Relaxed structures: Be2H4BNO3F2

One point defect at a time was put into Be2H4BNO3F2: B-on-Be antisite (site 1 of 2); Be interstitial. The perfect cell has 52 atoms. Its lattice was held, and the atoms relaxed.

Be2H4BNO3F2 (R3), relaxed in r2SCAN+D3(BJ):
{"group": "R3", "cell": {"a": 4.438, "c": 18.934}, "sites": [["B", "3a", 0, 0, 0.4993], ["Be", "3a", 0, 0, 0.1945], ["Be", "3a", 0, 0, 0.802], ["F", "3a", 0, 0, 0.2765], ["F", "3a", 0, 0, 0.7226], ["H", "3a", 0, 0, 0.0539], ["H", "9b", 0.0802, 0.5425, 0.6497], ["N", "3a", 0, 0, 0.0003], ["O", "9b", 0.025, 0.6679, 0.1661]]}

Be2H4BNO3F2 (R3), relaxed in rVV10:
{"group": "R3", "cell": {"a": 4.478, "c": 19.203}, "sites": [["B", "3a", 0, 0, 0.5003], ["Be", "3a", 0, 0, 0.1977], ["Be", "3a", 0, 0, 0.8054], ["F", "3a", 0, 0, 0.2767], ["F", "3a", 0, 0, 0.7234], ["H", "3a", 0, 0, 0.9468], ["H", "9b", 0.2047, 0.7915, 0.6841], ["N", "3a", 0, 0, 0.0001], ["O", "9b", 0.0013, 0.6918, 0.5002]]}

Be2H4BNO3F2 (R3), relaxed in r2SCAN+rVV10:
{"group": "R3", "cell": {"a": 4.439, "c": 18.84}, "sites": [["B", "3a", 0, 0, 0.5008], ["Be", "3a", 0, 0, 0.1983], ["Be", "3a", 0, 0, 0.8055], ["F", "3a", 0, 0, 0.2781], ["F", "3a", 0, 0, 0.7231], ["H", "3a", 0, 0, 0.9456], ["H", "9b", 0.2041, 0.7908, 0.6835], ["N", "3a", 0, 0, 0.9995], ["O", "9b", 0.0013, 0.6916, 0.5007]]}

A neutral B-on-Be antisite (site 1 of 2) in Be2H4BNO3F2 (R3), 52-atom cell, relaxed in r2SCAN+D3(BJ):
{"group": "R3", "cell": {"a": 8.875, "c": 18.934}, "sites": [["B", "3a", 0, 0, 0.1884], ["B", "3a", 0, 0, 0.4988], ["B", "9b", 0.1636, 0.8271, 0.8349], ["Be", "3a", 0, 0, 0.804], ["Be", "9b", 0.0027, 0.4989, 0.1951], ["Be", "9b", 0.166, 0.8297, 0.1332], ["F", "3a", 0, 0, 0.2631], ["F", "3a", 0, 0, 0.7255], ["F", "9b", 0.0023, 0.4983, 0.7217], ["F", "9b", 0.0033, 0.502, 0.276], ["H", "3a", 0, 0, 0.0503], ["H", "9b", 0.1037, 0.7043, 0.3179], ["H", "9b", 0.1051, 0.2117, 0.3207], ["H", "9b", 0.106, 0.4012, 0.3181], ["H", "9b", 0.1269, 0.0623, 0.9796], ["H", "9b", 0.1711, 0.828, 0.3901], ["N", "3a", 0, 0, 0.9966], ["N", "9b", 0.1691, 0.8302, 0.3363], ["O", "9b", 0.0007, 0.6578, 0.4987], ["O", "9b", 0.0159, 0.1862, 0.834], ["O", "9b", 0.156, 0.0023, 0.4992], ["O", "9b", 0.1665, 0.0142, 0.1644]]}

A neutral B-on-Be antisite (site 1 of 2) in Be2H4BNO3F2 (R3), 52-atom cell, relaxed in rVV10:
{"group": "R3", "cell": {"a": 8.956, "c": 19.203}, "sites": [["B", "3a", 0, 0, 0.1887], ["B", "3a", 0, 0, 0.4994], ["B", "9b", 0.1634, 0.827, 0.8345], ["Be", "3a", 0, 0, 0.804], ["Be", "9b", 0.0025, 0.4985, 0.1954], ["Be", "9b", 0.1661, 0.829, 0.1334], ["F", "3a", 0, 0, 0.2638], ["F", "3a", 0, 0, 0.7259], ["F", "9b", 0.0023, 0.4984, 0.7223], ["F", "9b", 0.0025, 0.5017, 0.2763], ["H", "3a", 0, 0, 0.0503], ["H", "9b", 0.1038, 0.7038, 0.3174], ["H", "9b", 0.1054, 0.2119, 0.3196], ["H", "9b", 0.1062, 0.4017, 0.3176], ["H", "9b", 0.1271, 0.0624, 0.9798], ["H", "9b", 0.1705, 0.8286, 0.3891], ["N", "3a", 0, 0, 0.9968], ["N", "9b", 0.169, 0.8301, 0.3356], ["O", "9b", 0.0009, 0.6579, 0.4991], ["O", "9b", 0.0163, 0.1862, 0.8344], ["O", "9b", 0.1558, 0.0019, 0.4995], ["O", "9b", 0.1666, 0.0141, 0.165]]}

A neutral B-on-Be antisite (site 1 of 2) in Be2H4BNO3F2 (R3), 52-atom cell, relaxed in r2SCAN+rVV10:
{"group": "R3", "cell": {"a": 8.877, "c": 18.84}, "sites": [["B", "3a", 0, 0, 0.1884], ["B", "3a", 0, 0, 0.4989], ["B", "9b", 0.1641, 0.8275, 0.8347], ["Be", "3a", 0, 0, 0.8038], ["Be", "9b", 0.0028, 0.4991, 0.1954], ["Be", "9b", 0.166, 0.8293, 0.1329], ["F", "3a", 0, 0, 0.2634], ["F", "3a", 0, 0, 0.725], ["F", "9b", 0.0028, 0.4988, 0.721], ["F", "9b", 0.004, 0.5029, 0.2766], ["H", "3a", 0, 0, 0.0507], ["H", "9b", 0.1035, 0.704, 0.3176], ["H", "9b", 0.1052, 0.2117, 0.3211], ["H", "9b", 0.1062, 0.4015, 0.3179], ["H", "9b", 0.127, 0.0624, 0.9796], ["H", "9b", 0.1715, 0.827, 0.3904], ["N", "3a", 0, 0, 0.9967], ["N", "9b", 0.1691, 0.8298, 0.3363], ["O", "9b", 0.0008, 0.6575, 0.4986], ["O", "9b", 0.0157, 0.1861, 0.8339], ["O", "9b", 0.1561, 0.0021, 0.4993], ["O", "9b", 0.1663, 0.0136, 0.1643]]}

A neutral Be interstitial in Be2H4BNO3F2 (R3), 52-atom cell, relaxed in r2SCAN+D3(BJ):
53
Lattice="0 5.124 6.3113 -4.4375 -2.562 6.3113 4.4375 -2.562 6.3113" pbc="T T T"
H -0.012 0.119 1.003
O 0.576 1.33 3.164
B -0.108 2.53 3.586
Be -0.064 -0.005 3.689
H -0.09 2.502 4.968
F -0.009 0.18 5.362
Be -0.596 1.538 5.955
N 4.418 -2.544 6.305
N -0.054 -2.546 6.444
H 2.393 0.259 6.745
H -2.388 0.425 6.689
H -0.91 -2.058 6.755
H 0.795 -2.049 6.751
H 1.702 1.794 6.785
F -0.024 2.164 7.324
F 2.16 -1.297 7.449
F -2.25 -1.241 7.415
Be -2.35 -1.274 8.945
Be 2.156 -1.264 8.995
Be -0.1 2.468 8.981
O -1.623 2.628 9.413
O 2.797 2.623 9.397
O 0.732 3.798 9.444
B 2.125 3.806 9.431
O -1.646 -2.689 9.453
O 0.587 -1.219 9.504
O 2.821 -2.678 9.568
O -1.476 -0.045 9.586
B -0.109 -0.042 9.564
O 2.941 -0.005 9.557
O 0.567 1.155 9.596
Be -0.104 -2.61 10.005
Be -2.323 1.271 10.092
Be 2.136 1.268 10.084
F -0.107 -2.647 11.526
H 1.69 -1.399 11.615
F -2.212 1.359 11.618
F 2.159 1.452 11.601
H -2.018 -1.316 11.704
H -0.052 2.5 11.745
H -0.009 -4.148 12.221
H -3.613 2.073 12.301
H 3.554 2.104 12.304
N 2.208 -1.268 12.478
N -1.976 -1.33 12.718
H -1.082 -0.908 13.022
H 1.704 -0.534 12.97
H -0.04 1.618 13.125
F 0.049 -0.001 13.743
Be -0.054 -0.075 15.296
O 0.77 1.256 15.79
B 2.134 1.259 15.798
O 0.597 -1.388 15.916

A neutral Be interstitial in Be2H4BNO3F2 (R3), 52-atom cell, relaxed in rVV10:
53
Lattice="0 5.1707 6.4011 -4.4779 -2.5853 6.4011 4.4779 -2.5853 6.4011" pbc="T T T"
H -0.018 0.125 1.015
O 0.582 1.343 3.207
B -0.112 2.554 3.634
Be -0.065 -0.006 3.723
H -0.112 2.51 5.026
F -0.016 0.175 5.429
Be -0.609 1.547 6.037
N 4.455 -2.558 6.396
N -0.054 -2.571 6.536
H 0.804 -2.066 6.845
H 2.415 0.26 6.846
H -2.392 0.419 6.816
H -0.916 -2.077 6.854
H 1.711 1.806 6.866
F -0.016 2.181 7.415
F -2.259 -1.247 7.534
F 2.169 -1.299 7.554
Be -2.37 -1.282 9.082
Be 2.173 -1.269 9.119
Be -0.1 2.493 9.11
O 2.825 2.648 9.528
O -1.636 2.653 9.54
O -1.659 -2.714 9.59
O 0.591 -1.227 9.64
O 0.74 3.834 9.567
B 2.147 3.842 9.561
O 2.849 -2.7 9.687
O -1.49 -0.043 9.736
B -0.111 -0.04 9.702
O 2.967 -0.001 9.684
O 0.571 1.169 9.724
Be -0.101 -2.633 10.144
Be -2.346 1.287 10.238
Be 2.154 1.28 10.22
F -0.1 -2.671 11.683
H 1.691 -1.451 11.813
F -2.237 1.389 11.781
F 2.179 1.469 11.755
H -2.012 -1.336 11.877
H -0.055 2.523 11.917
H -0.012 -4.176 12.398
H -3.647 2.101 12.479
H 3.583 2.13 12.479
N 2.227 -1.294 12.673
N -1.989 -1.344 12.901
H -1.093 -0.913 13.221
H 1.712 -0.552 13.165
H -0.037 1.629 13.312
F 0.055 0 13.942
Be -0.053 -0.076 15.516
O 0.78 1.269 16.011
B 2.155 1.273 16.013
O 0.602 -1.399 16.147

A neutral Be interstitial in Be2H4BNO3F2 (R3), 52-atom cell, relaxed in r2SCAN+rVV10:
53
Lattice="0 5.1254 6.28 -4.4387 -2.5627 6.28 4.4387 -2.5627 6.28" pbc="T T T"
H -0.011 0.12 1.014
O 0.577 1.329 3.143
B -0.107 2.531 3.565
Be -0.063 -0.006 3.676
H -0.087 2.506 4.945
F -0.007 0.181 5.345
Be -0.597 1.541 5.93
N 4.421 -2.547 6.283
N -0.054 -2.545 6.399
H -0.91 -2.055 6.708
H 0.797 -2.049 6.707
H 2.392 0.257 6.703
H -2.394 0.425 6.654
H 1.704 1.795 6.765
F -0.024 2.171 7.294
F 2.163 -1.302 7.4
F -2.249 -1.243 7.364
Be -2.349 -1.276 8.895
Be 2.157 -1.266 8.945
Be -0.099 2.469 8.943
O -1.645 -2.69 9.405
O -1.623 2.628 9.376
O 2.799 2.622 9.354
O 0.733 3.798 9.406
B 2.127 3.807 9.388
O 2.823 -2.679 9.523
O 0.588 -1.22 9.454
O -1.476 -0.045 9.535
B -0.108 -0.043 9.518
O 2.942 -0.006 9.505
O 0.567 1.155 9.557
Be -0.103 -2.611 9.958
Be -2.324 1.269 10.045
Be 2.138 1.266 10.039
F -0.106 -2.647 11.479
H 1.69 -1.389 11.552
H -2.042 -1.306 11.635
F -2.215 1.347 11.572
F 2.164 1.446 11.556
H -0.051 2.502 11.667
H -0.006 -4.15 12.168
H -3.612 2.069 12.25
H 3.555 2.102 12.252
N 2.207 -1.265 12.418
N -1.982 -1.329 12.65
H -1.081 -0.911 12.942
H 1.702 -0.531 12.913
H -0.042 1.619 13.048
F 0.047 0.005 13.664
Be -0.054 -0.073 15.217
O 0.771 1.256 15.714
B 2.135 1.259 15.725
O 0.599 -1.389 15.83
